Relaxed structures: TaIrO4

In TaIrO4, one Ta atom in 4 was replaced by Ti, V or La. All runs used one cell of 24 atoms, in which the atoms and the lattice relaxed.

TaIrO4 (Pmn21), relaxed in vdW-DF-cx (SIESTA):
{"group": "Pmn2_1", "cell": {"a": 3.112, "b": 9.135, "c": 4.729}, "sites": [["Ir", "2a", 0, 0.1159, 0.9998], ["O", "2a", 0, 0.2665, 0.3236], ["O", "2a", 0, 0.48, 0.6889], ["O", "2a", 0, 0.7708, 0.3203], ["O", "2a", 0, 0.9944, 0.6554], ["Ta", "2a", 0, 0.6363, 0.012]]}

Ti substituting for Ta in TaIrO4 (Pmn21), 1 in 4, relaxed in PBEsol (our DFT code):
24
Lattice="-3.0976 0.0117 -4.6134 3.0976 0.0117 -4.6134 0 -9.2633 0.0229" pbc="T T T"
Ir 0 -8.157 -9.197
O 0 -4.883 -7.819
O 0 -0.193 -7.768
O 0 -6.702 -5.992
O 0 -2.027 -6.023
O -1.533 -4.354 -5.515
O 1.533 -4.354 -5.515
O -1.552 -9.05 -5.445
O 1.552 -9.05 -5.445
Ir 0 -8.177 -4.581
Ta 0 -3.36 -4.648
O -1.545 -7.213 -3.681
O 1.545 -7.213 -3.681
O -1.548 -2.554 -3.727
O 1.548 -2.554 -3.727
O 0 -4.882 -3.205
O 0 -0.215 -3.157
Ta -1.561 -5.841 -2.322
Ta 1.561 -5.841 -2.322
Ir -1.545 -1.101 -2.304
Ir 1.545 -1.101 -2.304
O 0 -6.698 -1.385
O 0 -2.057 -1.402
Ti 0 -3.325 -0.054

Ti substituting for Ta in TaIrO4 (Pmn21), 1 in 4, relaxed in r2SCAN (our DFT code):
24
Lattice="-3.1141 0.0126 -4.6335 3.1141 0.0126 -4.6335 0 -9.2885 0.0247" pbc="T T T"
Ir 0 -8.175 -9.233
O 0 -4.91 -7.836
O 0 -0.209 -7.815
O 0 -6.691 -6.028
O 0 -2.039 -6.028
O -1.56 -9.052 -5.484
O 1.56 -9.052 -5.484
O -1.533 -4.369 -5.534
O 1.533 -4.369 -5.534
Ta 0 -3.357 -4.67
Ir 0 -8.197 -4.598
O -1.56 -2.59 -3.75
O 1.56 -2.59 -3.75
O -1.552 -7.219 -3.676
O 1.552 -7.219 -3.676
O 0 -4.899 -3.202
O 0 -0.237 -3.191
Ta -1.569 -5.859 -2.334
Ta 1.569 -5.859 -2.334
Ir -1.554 -1.106 -2.314
Ir 1.554 -1.106 -2.314
O 0 -6.684 -1.4
O 0 -2.072 -1.392
Ti 0 -3.325 -0.063

Ti substituting for Ta in TaIrO4 (Pmn21), 1 in 4, relaxed in vdW-DF-cx (SIESTA):
24
Lattice="-3.1148 0.0095 -4.6695 3.1148 0.0095 -4.6695 0 -9.1341 0.0191" pbc="T T T"
Ir 0 -8.05 -9.316
O 0 -4.773 -7.883
O 0 -0.099 -7.775
O 0 -2.058 -6.154
O 0 -6.662 -6.136
O -1.541 -4.34 -5.546
O 1.541 -4.34 -5.546
O -1.56 -9.022 -5.427
O 1.56 -9.022 -5.427
Ta 0 -3.313 -4.709
Ir 0 -8.068 -4.642
O -1.554 -7.059 -3.786
O 1.554 -7.059 -3.786
O -1.556 -2.47 -3.835
O 1.556 -2.47 -3.835
O 0 -4.771 -3.207
O 0 -0.112 -3.102
Ta -1.57 -5.76 -2.358
Ta 1.57 -5.76 -2.358
Ir -1.554 -1.084 -2.334
Ir 1.554 -1.084 -2.334
O 0 -6.655 -1.472
O 0 -2.086 -1.47
Ti 0 -3.281 -0.058

V substituting for Ta in TaIrO4 (Pmn21), 1 in 4, spin-polarized, relaxed in PBEsol (our DFT code):
24
Lattice="-3.0999 0.0072 -4.6024 3.0999 0.0072 -4.6024 0 -9.2353 0.0141" pbc="T T T"
Ir 0 -8.143 -9.177
O 0 -4.888 -7.822
O 0 -0.209 -7.752
O 0 -6.691 -5.993
O 0 -2.017 -6.016
O -1.511 -4.356 -5.518
O 1.511 -4.356 -5.518
O -1.554 -9.02 -5.442
O 1.554 -9.02 -5.442
Ir 0 -8.156 -4.573
Ta 0 -3.328 -4.62
O -1.546 -7.197 -3.679
O 1.546 -7.197 -3.679
O -1.536 -2.542 -3.708
O 1.536 -2.542 -3.708
O 0 -4.884 -3.2
O 0 -0.229 -3.151
Ta -1.564 -5.802 -2.314
Ta 1.564 -5.802 -2.314
Ir -1.542 -1.109 -2.294
Ir 1.542 -1.109 -2.294
O 0 -6.676 -1.392
O 0 -2.057 -1.398
V 0 -3.333 -0.08

V substituting for Ta in TaIrO4 (Pmn21), 1 in 4, spin-polarized, relaxed in r2SCAN (our DFT code):
24
Lattice="-3.1212 0.0053 -4.6157 3.1212 0.0053 -4.6157 0 -9.2632 0.0103" pbc="T T T"
Ir 0 -8.173 -9.198
O 0 -4.93 -7.842
O 0 -0.229 -7.793
Ta -1.546 -5.811 -6.936
Ta 1.546 -5.811 -6.936
O 0 -6.705 -6.025
O 0 -2.029 -6.034
O -1.562 -9.037 -5.463
O 1.562 -9.037 -5.463
O -1.501 -4.383 -5.547
O 1.501 -4.383 -5.547
Ir 0 -8.18 -4.581
Ta 0 -3.325 -4.632
O -1.559 -7.213 -3.678
O 1.559 -7.213 -3.678
O -1.515 -2.566 -3.717
O 1.515 -2.566 -3.717
O 0 -4.916 -3.207
O 0 -0.231 -3.163
Ir -1.55 -1.105 -2.301
Ir 1.55 -1.105 -2.301
O 0 -6.679 -1.402
O 0 -2.04 -1.402
V 0 -3.362 -0.09

V substituting for Ta in TaIrO4 (Pmn21), 1 in 4, spin-polarized, relaxed in vdW-DF-cx (SIESTA):
24
Lattice="-3.1204 0.0059 -4.6341 3.1204 0.0059 -4.6341 0 -9.1631 0.0118" pbc="T T T"
Ir 0 -8.082 -9.245
O 0 -4.829 -7.864
O 0 -0.162 -7.76
O 0 -6.667 -6.077
O 0 -2.03 -6.084
O -1.514 -4.348 -5.536
O 1.514 -4.348 -5.536
O -1.564 -8.992 -5.443
O 1.564 -8.992 -5.443
Ir 0 -8.093 -4.608
Ta 0 -3.296 -4.645
O -1.55 -2.503 -3.765
O 1.55 -2.503 -3.765
O -1.557 -7.114 -3.736
O 1.557 -7.114 -3.736
O 0 -4.822 -3.201
O 0 -0.182 -3.128
Ta -1.575 -5.756 -2.333
Ta 1.575 -5.756 -2.333
Ir -1.553 -1.1 -2.31
Ir 1.553 -1.1 -2.31
O 0 -6.647 -1.441
O 0 -2.07 -1.43
V 0 -3.319 -0.082

La substituting for Ta in TaIrO4 (Pmn21), 1 in 4, relaxed in PBEsol (our DFT code):
24
Lattice="-3.208 0.0975 -4.6831 3.208 0.0975 -4.6831 0 -9.4468 0.1917" pbc="T T T"
Ir 0 -8.18 -9.163
La 0 -3.175 -9.12
O 0 -0.072 -7.942
O 0 -5.14 -7.716
Ta -1.613 -5.941 -6.851
Ta 1.613 -5.941 -6.851
O 0 -2.031 -6.442
O 0 -6.863 -5.943
O -1.403 -4.445 -5.515
O 1.403 -4.445 -5.515
O -1.582 -9.1 -5.335
O 1.582 -9.1 -5.335
Ta 0 -3.186 -4.934
Ir 0 -8.251 -4.466
O -1.268 -2.282 -3.85
O 1.268 -2.282 -3.85
O -1.619 -7.359 -3.594
O 1.619 -7.359 -3.594
O 0 -9.375 -2.855
O 0 -5.113 -2.942
Ir -1.559 -0.964 -2.379
Ir 1.559 -0.964 -2.379
O 0 -1.824 -1.509
O 0 -6.881 -1.19

La substituting for Ta in TaIrO4 (Pmn21), 1 in 4, relaxed in r2SCAN (our DFT code):
24
Lattice="-3.2176 0.1144 -4.7117 3.2176 0.1144 -4.7117 0 -9.5049 0.2256" pbc="T T T"
Ir 0 -8.199 -9.182
La 0 -3.181 -9.156
O 0 -0.042 -7.993
O 0 -5.153 -7.724
Ta -1.616 -5.962 -6.858
Ta 1.616 -5.962 -6.858
O 0 -2.033 -6.499
O 0 -6.877 -5.947
O -1.393 -4.452 -5.531
O 1.393 -4.452 -5.531
O -1.588 -9.132 -5.341
O 1.588 -9.132 -5.341
Ta 0 -3.162 -4.989
Ir 0 -8.287 -4.461
O -1.271 -2.282 -3.895
O 1.271 -2.282 -3.895
O -1.621 -7.385 -3.567
O 1.621 -7.385 -3.567
O 0 -5.153 -2.904
O 0 -9.425 -2.849
Ir -1.557 -0.956 -2.399
Ir 1.557 -0.956 -2.399
O 0 -1.833 -1.527
O 0 -6.909 -1.158

La substituting for Ta in TaIrO4 (Pmn21), 1 in 4, relaxed in vdW-DF-cx (SIESTA):
24
Lattice="-3.2263 0.0914 -4.6899 3.2263 0.0914 -4.6899 0 -9.4043 0.1805" pbc="T T T"
Ir 0 -8.158 -9.186
La 0 -3.146 -9.086
O 0 -0.072 -7.934
O 0 -5.116 -7.725
Ta -1.626 -5.92 -6.868
Ta 1.626 -5.92 -6.868
O 0 -2.098 -6.512
O 0 -6.862 -5.99
O -1.423 -4.452 -5.504
O 1.423 -4.452 -5.504
O -1.587 -9.103 -5.32
O 1.587 -9.103 -5.32
Ta 0 -3.2 -4.944
Ir 0 -8.222 -4.479
O -1.26 -2.228 -3.904
O 1.26 -2.228 -3.904
O -1.628 -7.312 -3.625
O 1.628 -7.312 -3.625
O 0 -5.065 -2.964
O 0 -9.277 -2.809
Ir -1.564 -0.964 -2.383
Ir 1.564 -0.964 -2.383
O 0 -1.845 -1.533
O 0 -6.857 -1.219
